Relaxed structures: NaLiSe

In NaLiSe, every Li atom was replaced by K or Rb. Each began in the structure of NaLiSe, and the atoms and the lattice relaxed within its symmetry.

NaLiSe (P4/nmm), relaxed in HSE06 (VASP):
{"group": "P4/nmm", "origin": 2, "cell": {"a": 4.196, "c": 6.812}, "sites": [["Li", "2a", 0.25, 0.75, 0], ["Na", "2c", 0.25, 0.25, 0.6507], ["Se", "2c", 0.25, 0.25, 0.2195]]}

NaLiSe (P4/nmm), relaxed in SCAN (GPAW):
{"group": "P4/nmm", "origin": 2, "cell": {"a": 4.189, "c": 6.808}, "sites": [["Li", "2a", 0.25, 0.75, 0], ["Na", "2c", 0.25, 0.25, 0.6502], ["Se", "2c", 0.25, 0.25, 0.2214]]}

NaLiSe (P4/nmm), relaxed in rMS-RPBEl (VASP):
{"group": "P4/nmm", "origin": 2, "cell": {"a": 4.256, "c": 6.952}, "sites": [["Li", "2a", 0.25, 0.75, 0], ["Na", "2c", 0.25, 0.25, 0.6501], ["Se", "2c", 0.25, 0.25, 0.2192]]}

NaLiSe (P4/nmm), relaxed in vdW-DF-cx (SIESTA):
{"group": "P4/nmm", "origin": 2, "cell": {"a": 4.234, "c": 6.87}, "sites": [["Li", "2a", 0.25, 0.75, 0], ["Na", "2c", 0.25, 0.25, 0.6519], ["Se", "2c", 0.25, 0.25, 0.2222]]}

NaKSe (P4/nmm), unstable to distortion according to a learned potential, relaxed in HSE06 (VASP):
{"group": "P4/nmm", "origin": 2, "cell": {"a": 4.812, "c": 8.101}, "sites": [["K", "2a", 0.25, 0.75, 0], ["Na", "2c", 0.25, 0.25, 0.6077], ["Se", "2c", 0.25, 0.25, 0.2619]]}

NaKSe (P4/nmm), unstable to distortion according to a learned potential, relaxed in PBEsol (VASP):
{"group": "P4/nmm", "origin": 2, "cell": {"a": 4.73, "c": 8.077}, "sites": [["K", "2a", 0.25, 0.75, 0], ["Na", "2c", 0.25, 0.25, 0.61], ["Se", "2c", 0.25, 0.25, 0.2625]]}

NaKSe (P4/nmm), unstable to distortion according to a learned potential, relaxed in r2SCAN (VASP):
{"group": "P4/nmm", "origin": 2, "cell": {"a": 4.742, "c": 8.136}, "sites": [["K", "2a", 0.25, 0.75, 0], ["Na", "2c", 0.25, 0.25, 0.6099], ["Se", "2c", 0.25, 0.25, 0.2642]]}

NaKSe (P4/nmm), unstable to distortion according to a learned potential, relaxed in SCAN (GPAW):
{"group": "P4/nmm", "origin": 2, "cell": {"a": 4.713, "c": 8.11}, "sites": [["K", "2a", 0.25, 0.75, 0], ["Na", "2c", 0.25, 0.25, 0.6102], ["Se", "2c", 0.25, 0.25, 0.2638]]}

NaKSe (P4/nmm), unstable to distortion according to a learned potential, relaxed in rMS-RPBEl (VASP):
{"group": "P4/nmm", "origin": 2, "cell": {"a": 4.976, "c": 8.248}, "sites": [["K", "2a", 0.25, 0.75, 0], ["Na", "2c", 0.25, 0.25, 0.6042], ["Se", "2c", 0.25, 0.25, 0.2596]]}

NaKSe (P4/nmm), unstable to distortion according to a learned potential, relaxed in vdW-DF-cx (SIESTA):
{"group": "P4/nmm", "origin": 2, "cell": {"a": 4.72, "c": 8.164}, "sites": [["K", "2a", 0.25, 0.75, 0], ["Na", "2c", 0.25, 0.25, 0.6133], ["Se", "2c", 0.25, 0.25, 0.263]]}

NaRbSe (P4/nmm), unstable to distortion according to a learned potential, relaxed in PBEsol (VASP):
{"group": "P4/nmm", "origin": 2, "cell": {"a": 4.896, "c": 8.303}, "sites": [["Na", "2c", 0.25, 0.25, 0.6023], ["Rb", "2a", 0.25, 0.75, 0], ["Se", "2c", 0.25, 0.25, 0.2674]]}

NaRbSe (P4/nmm), unstable to distortion according to a learned potential, relaxed in r2SCAN (VASP):
{"group": "P4/nmm", "origin": 2, "cell": {"a": 4.933, "c": 8.385}, "sites": [["Na", "2c", 0.25, 0.25, 0.6001], ["Rb", "2a", 0.25, 0.75, 0], ["Se", "2c", 0.25, 0.25, 0.2689]]}

NaRbSe (P4/nmm), unstable to distortion according to a learned potential, relaxed in SCAN (GPAW):
{"group": "P4/nmm", "origin": 2, "cell": {"a": 4.918, "c": 8.371}, "sites": [["Na", "2c", 0.25, 0.25, 0.6005], ["Rb", "2a", 0.25, 0.75, 0], ["Se", "2c", 0.25, 0.25, 0.2685]]}

NaRbSe (P4/nmm), unstable to distortion according to a learned potential, relaxed in rMS-RPBEl (VASP):
{"group": "P4/nmm", "origin": 2, "cell": {"a": 5.227, "c": 8.434}, "sites": [["Na", "2c", 0.25, 0.25, 0.5936], ["Rb", "2a", 0.25, 0.75, 0], ["Se", "2c", 0.25, 0.25, 0.2622]]}

NaRbSe (P4/nmm), unstable to distortion according to a learned potential, relaxed in vdW-DF-cx (SIESTA):
{"group": "P4/nmm", "origin": 2, "cell": {"a": 4.857, "c": 8.39}, "sites": [["Na", "2c", 0.25, 0.25, 0.608], ["Rb", "2a", 0.25, 0.75, 0], ["Se", "2c", 0.25, 0.25, 0.2691]]}
